Relaxed structures: UV2O6

In UV2O6, one V atom in 6 was replaced by Fe, Ga or In. All runs used one cell of 27 atoms, in which the atoms and the lattice relaxed.

UV2O6 (P-31m), spin-polarized, relaxed in PBEsol:
{"group": "P-31m", "cell": {"a": 4.927, "c": 4.807}, "sites": [["O", "6k", 0, 0.3464, 0.2728], ["U", "1a", 0, 0, 0], ["V", "2d", "1/3", "2/3", 0.5]]}

UV2O6 (P-31m), spin-polarized, relaxed in r2SCAN:
{"group": "P-31m", "cell": {"a": 4.975, "c": 4.805}, "sites": [["O", "6k", 0, 0.3495, 0.2736], ["U", "1a", 0, 0, 0], ["V", "2d", "1/3", "2/3", 0.5]]}

Fe substituting for V in UV2O6 (P-31m), 1 in 6, spin-polarized, relaxed in PBEsol:
{"group": "R32", "cell": {"a": 8.569, "c": 14.288}, "sites": [["Fe", "3a", 0, 0, 0], ["O", "18f", 0.0989, 0.216, 0.7426], ["O", "18f", 0.1044, 0.2175, 0.4089], ["O", "18f", 0.106, 0.5464, 0.7441], ["U", "9e", 0, 0.6656, 0.5], ["V", "6c", 0, 0, 0.3335], ["V", "9d", 0, 0.3368, 0]]}

Fe substituting for V in UV2O6 (P-31m), 1 in 6, spin-polarized, relaxed in r2SCAN:
{"group": "R32", "cell": {"a": 8.65, "c": 14.352}, "sites": [["Fe", "3a", 0, 0, 0], ["O", "18f", 0.095, 0.2164, 0.7404], ["O", "18f", 0.1019, 0.2227, 0.0767], ["O", "18f", 0.105, 0.2174, 0.4095], ["U", "9e", 0, 0.6631, 0.5], ["V", "6c", 0, 0, 0.3374], ["V", "9d", 0, 0.337, 0]]}

Ga substituting for V in UV2O6 (P-31m), 1 in 6, spin-polarized, relaxed in PBEsol:
{"group": "R32", "cell": {"a": 8.57, "c": 14.291}, "sites": [["Ga", "3a", 0, 0, 0], ["O", "18f", 0.0984, 0.2156, 0.7423], ["O", "18f", 0.1035, 0.2234, 0.076], ["O", "18f", 0.106, 0.2177, 0.4099], ["U", "9e", 0, 0.6638, 0.5], ["V", "6c", 0, 0, 0.3344], ["V", "9d", 0, 0.3393, 0]]}

Ga substituting for V in UV2O6 (P-31m), 1 in 6, spin-polarized, relaxed in r2SCAN:
{"group": "R32", "cell": {"a": 8.646, "c": 14.309}, "sites": [["Ga", "3a", 0, 0, 0], ["O", "18f", 0.0939, 0.2161, 0.7402], ["O", "18f", 0.1009, 0.2205, 0.0759], ["O", "18f", 0.1061, 0.2182, 0.4102], ["U", "9e", 0, 0.6619, 0.5], ["V", "6c", 0, 0, 0.3386], ["V", "9d", 0, 0.3353, 0]]}

In substituting for V in UV2O6 (P-31m), 1 in 6, spin-polarized, relaxed in PBEsol:
{"group": "R32", "cell": {"a": 8.676, "c": 14.327}, "sites": [["In", "3a", 0, 0, 0], ["O", "18f", 0.0941, 0.5351, 0.7469], ["O", "18f", 0.0977, 0.2157, 0.7424], ["O", "18f", 0.107, 0.8911, 0.4083], ["U", "9e", 0, 0.6658, 0.5], ["V", "6c", 0, 0, 0.3318], ["V", "9d", 0, 0.3482, 0]]}

In substituting for V in UV2O6 (P-31m), 1 in 6, spin-polarized, relaxed in r2SCAN:
{"group": "R32", "cell": {"a": 8.742, "c": 14.376}, "sites": [["In", "3b", 0, 0, 0.5], ["O", "18f", 0.0939, 0.2162, 0.2402], ["O", "18f", 0.0968, 0.5364, 0.2471], ["O", "18f", 0.1079, 0.2158, 0.9081], ["U", "9d", 0, 0.6645, 0], ["V", "6c", 0, 0, 0.1646], ["V", "9e", 0, 0.3455, 0.5]]}
